Relaxed structures: Ti4Pd

In Ti4Pd, one Ti atom in 20 (next to 1 Pd and 13 Ti) was replaced by Nb, Ta or W. All runs used one cell of 25 atoms, in which the atoms and the lattice relaxed.

Ti4Pd (I4/mmm), relaxed in r2SCAN:
{"group": "I4/mmm", "cell": {"a": 3.087, "c": 17.285}, "sites": [["Pd", "2a", 0, 0, 0], ["Ti", "4e", 0, 0, 0.1954], ["Ti", "4e", 0, 0, 0.4052]]}

Ti4Pd (I4/mmm), relaxed in PBEsol:
{"group": "I4/mmm", "cell": {"a": 3.071, "c": 16.93}, "sites": [["Pd", "2a", 0, 0, 0], ["Ti", "4e", 0, 0, 0.1965], ["Ti", "4e", 0, 0, 0.4043]]}

Nb substituting for Ti (next to 1 Pd and 13 Ti) in Ti4Pd (I4/mmm), 1 in 20, relaxed in r2SCAN:
{"group": "I4", "cell": {"a": 7.002, "c": 16.793}, "sites": [["Nb", "2a", 0, 0, 0.0012], ["Pd", "2a", 0, 0, 0.1984], ["Pd", "8c", 0.1022, 0.6945, 0.6999], ["Ti", "2a", 0, 0, 0.3882], ["Ti", "2a", 0, 0, 0.6163], ["Ti", "2a", 0, 0, 0.8012], ["Ti", "8c", 0.0914, 0.7253, 0.5043], ["Ti", "8c", 0.0976, 0.7015, 0.1006], ["Ti", "8c", 0.1023, 0.6919, 0.8994], ["Ti", "8c", 0.1037, 0.6973, 0.2945]]}

Nb substituting for Ti (next to 1 Pd and 13 Ti) in Ti4Pd (I4/mmm), 1 in 20, relaxed in PBEsol:
{"group": "I4", "cell": {"a": 6.938, "c": 16.602}, "sites": [["Nb", "2a", 0, 0, 0.0006], ["Pd", "2a", 0, 0, 0.1989], ["Pd", "8c", 0.1016, 0.6955, 0.6999], ["Ti", "2a", 0, 0, 0.3899], ["Ti", "2a", 0, 0, 0.6137], ["Ti", "2a", 0, 0, 0.8006], ["Ti", "8c", 0.0926, 0.7208, 0.5035], ["Ti", "8c", 0.0977, 0.7011, 0.1008], ["Ti", "8c", 0.1009, 0.6934, 0.8994], ["Ti", "8c", 0.103, 0.698, 0.2953]]}

Nb substituting for Ti (next to 1 Pd and 13 Ti) in Ti4Pd (I4/mmm), 1 in 20, relaxed in HSE06:
{"group": "I4", "cell": {"a": 6.978, "c": 16.856}, "sites": [["Nb", "2a", 0, 0, 0.0009], ["Pd", "2a", 0, 0, 0.1973], ["Pd", "8c", 0.1032, 0.6942, 0.6999], ["Ti", "2a", 0, 0, 0.387], ["Ti", "2a", 0, 0, 0.618], ["Ti", "2a", 0, 0, 0.8042], ["Ti", "8c", 0.0904, 0.7312, 0.5054], ["Ti", "8c", 0.0968, 0.7021, 0.099], ["Ti", "8c", 0.1045, 0.6962, 0.2945], ["Ti", "8c", 0.105, 0.6878, 0.8994]]}

Ta substituting for Ti (next to 1 Pd and 13 Ti) in Ti4Pd (I4/mmm), 1 in 20, relaxed in r2SCAN:
{"group": "I4", "cell": {"a": 6.986, "c": 16.866}, "sites": [["Pd", "2a", 0, 0, 0.7982], ["Pd", "8c", 0.1017, 0.6967, 0.3001], ["Ta", "2a", 0, 0, 0.6008], ["Ti", "2a", 0, 0, 0.2139], ["Ti", "2a", 0, 0, 0.4017], ["Ti", "2a", 0, 0, 0.9898], ["Ti", "8c", 0.0953, 0.7213, 0.1043], ["Ti", "8c", 0.0975, 0.7005, 0.7017], ["Ti", "8c", 0.1029, 0.6907, 0.4985], ["Ti", "8c", 0.103, 0.698, 0.8943]]}

Ta substituting for Ti (next to 1 Pd and 13 Ti) in Ti4Pd (I4/mmm), 1 in 20, relaxed in PBEsol:
{"group": "I4", "cell": {"a": 6.924, "c": 16.673}, "sites": [["Pd", "2a", 0, 0, 0.1989], ["Pd", "8c", 0.101, 0.698, 0.7002], ["Ta", "2a", 0, 0, 0.0003], ["Ti", "2a", 0, 0, 0.3919], ["Ti", "2a", 0, 0, 0.6109], ["Ti", "2a", 0, 0, 0.801], ["Ti", "8c", 0.0969, 0.7162, 0.5035], ["Ti", "8c", 0.0978, 0.7, 0.1019], ["Ti", "8c", 0.1014, 0.6919, 0.8985], ["Ti", "8c", 0.1024, 0.6989, 0.2951]]}

Ta substituting for Ti (next to 1 Pd and 13 Ti) in Ti4Pd (I4/mmm), 1 in 20, relaxed in HSE06:
{"group": "I4", "cell": {"a": 6.972, "c": 16.902}, "sites": [["Pd", "2a", 0, 0, 0.1967], ["Pd", "8c", 0.1033, 0.6957, 0.7002], ["Ta", "2a", 0, 0, 0.9996], ["Ti", "2a", 0, 0, 0.3876], ["Ti", "2a", 0, 0, 0.6171], ["Ti", "2a", 0, 0, 0.806], ["Ti", "8c", 0.0934, 0.7296, 0.5055], ["Ti", "8c", 0.0967, 0.7009, 0.0999], ["Ti", "8c", 0.1041, 0.6965, 0.2941], ["Ti", "8c", 0.1064, 0.6859, 0.8986]]}

W substituting for Ti (next to 1 Pd and 13 Ti) in Ti4Pd (I4/mmm), 1 in 20, relaxed in r2SCAN:
{"group": "I4", "cell": {"a": 7.031, "c": 16.52}, "sites": [["Pd", "2a", 0, 0, 0.1984], ["Pd", "8c", 0.104, 0.6922, 0.6991], ["Ti", "2a", 0, 0, 0.3861], ["Ti", "2a", 0, 0, 0.6182], ["Ti", "2a", 0, 0, 0.8], ["Ti", "8c", 0.0905, 0.7296, 0.5032], ["Ti", "8c", 0.0968, 0.7039, 0.0977], ["Ti", "8c", 0.0991, 0.7048, 0.903], ["Ti", "8c", 0.1034, 0.6959, 0.2957], ["W", "2a", 0, 0, 0.0031]]}

W substituting for Ti (next to 1 Pd and 13 Ti) in Ti4Pd (I4/mmm), 1 in 20, relaxed in PBEsol:
{"group": "I4", "cell": {"a": 6.981, "c": 16.278}, "sites": [["Pd", "2a", 0, 0, 0.1993], ["Pd", "8c", 0.1028, 0.6944, 0.6994], ["Ti", "2a", 0, 0, 0.3886], ["Ti", "2a", 0, 0, 0.6137], ["Ti", "2a", 0, 0, 0.7992], ["Ti", "8c", 0.0917, 0.7224, 0.502], ["Ti", "8c", 0.0973, 0.7033, 0.0984], ["Ti", "8c", 0.0988, 0.7071, 0.9027], ["Ti", "8c", 0.1019, 0.6967, 0.2966], ["W", "2a", 0, 0, 0.0027]]}

W substituting for Ti (next to 1 Pd and 13 Ti) in Ti4Pd (I4/mmm), 1 in 20, relaxed in HSE06:
{"group": "I4", "cell": {"a": 6.995, "c": 16.651}, "sites": [["Pd", "2a", 0, 0, 0.1974], ["Pd", "8c", 0.1053, 0.6918, 0.6988], ["Ti", "2a", 0, 0, 0.3851], ["Ti", "2a", 0, 0, 0.6198], ["Ti", "2a", 0, 0, 0.8017], ["Ti", "8c", 0.0897, 0.7348, 0.5044], ["Ti", "8c", 0.0962, 0.704, 0.0964], ["Ti", "8c", 0.1008, 0.7025, 0.9028], ["Ti", "8c", 0.104, 0.695, 0.2957], ["W", "2a", 0, 0, 0.0036]]}
